Relaxed structures: MnCoNi2

In MnCoNi2, every Mn atom was replaced by Fe, Mo or W. Each began in the structure of MnCoNi2, and the atoms and the lattice relaxed within its symmetry.

MoCoNi2 (Pmmm), held on the lattice of MnCoNi2, spin-polarized, relaxed in PBEsol (Quantum ESPRESSO):
{"group": "Pmmm", "cell": {"a": 2.465, "b": 3.502, "c": 4.948}, "sites": [["Co", "1a", 0, 0, 0], ["Mo", "1c", 0, 0, 0.5], ["Ni", "2t", 0.5, 0.5, 0.237]]}
